Relaxed structures: PbSnTe2

The amount of In in PbSnTe2 was varied, by putting it in place of one Pb atom in cells of 32 and 16 atoms. In each cell the atoms and the lattice relaxed.

PbSnTe2 (Pmma), relaxed in PBEsol (VASP):
{"group": "Pmma", "cell": {"a": 7.804, "b": 4.415, "c": 7.607}, "sites": [["Pb", "2a", 0, 0, 0], ["Sn", "2d", 0, 0.5, 0.5], ["Te", "2e", 0.25, 0, 0.3428], ["Te", "2f", 0.25, 0.5, 0.8261]]}

PbSnTe2 (Pmma), relaxed in rSCAN (GPAW):
{"group": "Pmma", "cell": {"a": 7.888, "b": 4.481, "c": 7.742}, "sites": [["Pb", "2a", 0, 0, 0], ["Sn", "2d", 0, 0.5, 0.5], ["Te", "2e", 0.25, 0, 0.3415], ["Te", "2f", 0.25, 0.5, 0.8262]]}

PbSnTe2 (Pmma), relaxed in PBE (CP2K):
{"group": "Pmma", "cell": {"a": 7.974, "b": 4.528, "c": 7.822}, "sites": [["Pb", "2a", 0, 0, 0], ["Sn", "2d", 0, 0.5, 0.5], ["Te", "2e", 0.25, 0, 0.341], ["Te", "2f", 0.25, 0.5, 0.8266]]}

In substituting for Pb in PbSnTe2 (Pmma), 12.5% In, relaxed in PBEsol (VASP):
{"group": "C2/m", "cell": {"a": 15.231, "b": 17.558, "c": 10.891, "beta": 134.35}, "sites": [["In", "2d", 0, 0.5, 0.5], ["Pb", "2c", 0, 0, 0.5], ["Pb", "4e", 0.25, 0.25, 0], ["Pb", "4h", 0, 0.2516, 0.5], ["Pb", "4i", 0.2483, 0.5, 0.9971], ["Sn", "4g", 0, 0.1214, 0], ["Sn", "4g", 0, 0.3726, 0], ["Sn", "8j", 0.2494, 0.3753, 0.4982], ["Te", "4i", 0.2039, 0.5, 0.2486], ["Te", "4i", 0.2062, 0, 0.2517], ["Te", "8j", 0.0375, 0.3759, 0.75], ["Te", "8j", 0.0378, 0.1249, 0.7501], ["Te", "8j", 0.2041, 0.249, 0.2504]]}

In substituting for Pb in PbSnTe2 (Pmma), 12.5% In, relaxed in PBE (CP2K):
{"group": "C2/m", "cell": {"a": 15.641, "b": 18.036, "c": 11.149, "beta": 134.5}, "sites": [["In", "2d", 0, 0.5, 0.5], ["Pb", "2c", 0, 0, 0.5], ["Pb", "4e", 0.25, 0.25, 0], ["Pb", "4h", 0, 0.2508, 0.5], ["Pb", "4i", 0.2462, 0.5, 0.9946], ["Sn", "4g", 0, 0.1203, 0], ["Sn", "4g", 0, 0.3722, 0], ["Sn", "8j", 0.2499, 0.1251, 0.5024], ["Te", "4i", 0.2042, 0, 0.248], ["Te", "4i", 0.2049, 0.5, 0.2498], ["Te", "8j", 0.0378, 0.3752, 0.7506], ["Te", "8j", 0.0387, 0.1246, 0.7506], ["Te", "8j", 0.2052, 0.2496, 0.2514]]}

In substituting for Pb in PbSnTe2 (Pmma), 25% In, relaxed in PBEsol (VASP):
{"group": "C2/m", "cell": {"a": 15.156, "b": 8.72, "c": 10.869, "beta": 134.11}, "sites": [["In", "2c", 0, 0, 0.5], ["Pb", "2d", 0, 0.5, 0.5], ["Pb", "4i", 0.2464, 0.5, 0.9971], ["Sn", "4f", 0.25, 0.25, 0.5], ["Sn", "4g", 0, 0.2564, 0], ["Te", "4i", 0.2038, 0, 0.2491], ["Te", "4i", 0.2076, 0.5, 0.2528], ["Te", "8j", 0.0374, 0.2457, 0.7488]]}

In substituting for Pb in PbSnTe2 (Pmma), 25% In, relaxed in rSCAN (GPAW):
{"group": "C2/m", "cell": {"a": 15.415, "b": 8.872, "c": 11.001, "beta": 134.37}, "sites": [["In", "2c", 0, 0, 0.5], ["Pb", "2d", 0, 0.5, 0.5], ["Pb", "4i", 0.2477, 0.5, 0.9986], ["Sn", "4f", 0.25, 0.25, 0.5], ["Sn", "4g", 0, 0.2563, 0], ["Te", "4i", 0.2045, 0, 0.2499], ["Te", "4i", 0.2065, 0.5, 0.2516], ["Te", "8j", 0.0377, 0.2468, 0.7494]]}

In substituting for Pb in PbSnTe2 (Pmma), 25% In, relaxed in PBE (CP2K):
{"group": "C2/m", "cell": {"a": 15.592, "b": 8.972, "c": 11.12, "beta": 134.4}, "sites": [["In", "2c", 0, 0, 0.5], ["Pb", "2d", 0, 0.5, 0.5], ["Pb", "4i", 0.2474, 0.5, 0.9987], ["Sn", "4f", 0.25, 0.25, 0.5], ["Sn", "4g", 0, 0.2566, 0], ["Te", "4i", 0.2048, 0, 0.2496], ["Te", "4i", 0.2069, 0.5, 0.2517], ["Te", "8j", 0.0381, 0.2471, 0.7497]]}
